Relaxed structures: NbCr2

Biaxial strain was applied to NbCr2 in the (001) plane. Positive strain is tensile. The atoms and the rest of the lattice relaxed, so that the only stress is the imposed one.

NbCr2 (Fd-3m), +1% biaxial strain in the (001) plane, relaxed in PBE (GPAW):
{"group": "I4_1/amd", "origin": 2, "cell": {"a": 4.957, "c": 6.85}, "sites": [["Cr", "8c", 0, 0, 0], ["Nb", "4b", 0, 0.25, 0.375]]}

NbCr2 (Fd-3m), +2% biaxial strain in the (001) plane, relaxed in PBE (GPAW):
{"group": "I4_1/amd", "origin": 2, "cell": {"a": 5.006, "c": 6.758}, "sites": [["Cr", "8c", 0, 0, 0], ["Nb", "4b", 0, 0.25, 0.375]]}

NbCr2 (Fd-3m), +3% biaxial strain in the (001) plane, relaxed in PBE (GPAW):
{"group": "I4_1/amd", "origin": 2, "cell": {"a": 5.055, "c": 6.668}, "sites": [["Cr", "8c", 0, 0, 0], ["Nb", "4b", 0, 0.25, 0.375]]}

NbCr2 (Fd-3m), +3% biaxial strain in the (001) plane, relaxed in PBEsol (CP2K):
{"group": "I4_1/amd", "origin": 2, "cell": {"a": 5.011, "c": 6.597}, "sites": [["Cr", "8c", 0, 0, 0], ["Nb", "4b", 0, 0.25, 0.375]]}

NbCr2 (Fd-3m), +3% biaxial strain in the (001) plane, other dimensions held, relaxed in PBE (GPAW):
{"group": "I4_1/amd", "origin": 2, "cell": {"a": 5.055, "c": 6.941}, "sites": [["Cr", "8c", 0, 0, 0], ["Nb", "4b", 0, 0.25, 0.375]]}
